Ca3TaO4 (P2/c)

Ca3TaO4 was built from Mg3VO4 (P2/c) by replacing Mg by Ca, then replacing V by Ta.

Our DFT code relaxed the cell in r2SCAN, with our DFT code's soft PAW datasets, plane waves to 500 eV, Gaussian smearing of 0.1 eV. A copy was also relaxed with the hybrid HSE06 (our DFT code) and the machine-learned potential SevenNet-l3i5.

Computing times, on virtual CPUs of a shared AMD EPYC server
Method | k-points | One run
r2SCAN (our DFT code) | 6×5×6 | 96 s on 1 CPU
TM (VASP) | 6×5×6 | not given
r2SCAN (our DFT code, second run) | 6×5×6 | 59 s on 1 CPU
HISS (our DFT code) | 6×5×6 | 54 s on 6 CPUs
HSE06 (our DFT code) | 6×5×6 | 50 s on 8 CPUs
SevenNet-l3i5 | n/a | under 1 s on 1 CPU
One run is the wall time to compute the 16-atom cell from scratch, at fixed geometry with those k-points, plus any analysis of its bands, orbitals and charges, which differs between methods.

A machine-learned potential finds that this structure, once disturbed, distorts and gains at least 35 meV per atom. HSE06 tends to make a metal's bands too wide and its moments too large, so a GGA is often nearer to measurement. The density of states is a broadened average over interpolated bands, and can be 20% or more from the value at the Fermi level itself. A review of the runs doubts the band gap from r2SCAN (our DFT code), TM (VASP), r2SCAN (our DFT code, second run), HISS (our DFT code) and HSE06 (our DFT code), as a missing or small moment may come from starting with too little spin, or none.

data_Ca3TaO4
_symmetry_space_group_name_H-M 'P2/c'
_symmetry_Int_Tables_number 13
_cell_length_a 5.847
_cell_length_b 6.644
_cell_length_c 5.458
_cell_angle_alpha 90
_cell_angle_beta 108.94
_cell_angle_gamma 90
loop_
_atom_site_label
_atom_site_fract_x
_atom_site_fract_y
_atom_site_fract_z
O1 0.2497 0.6281 0.4927
O2 0.2625 0.1414 0.5153
Ca1 0 0.1256 0.75
Ca2 0 0.3785 0.25
Ca3 0.5 0.128 0.25
Ta1 0.5 0.6006 0.25

At 0 K, r2SCAN finds it unstable, with imaginary vibration at the zone centre (down to 94i cm⁻¹).

Property | Method and value
Formation energy (eV/atom) | r2SCAN gives −2.669, HSE06 gives −2.448
Volume per atom (Å³) | r2SCAN gives 12.53, HSE06 gives 12.51, SevenNet-l3i5 gives 12.96
Density of states within 0.4 eV of E_F (states/eV per atom) | r2SCAN gives 0.14, HSE06 gives 0.09
Highest phonon at Γ (cm⁻¹) | r2SCAN gives 481, HSE06 gives 498, SevenNet-l3i5 gives 578

It has no band gap in r2SCAN, and the states at the Fermi level are mainly Ta d. It has none in HISS or HSE06 either.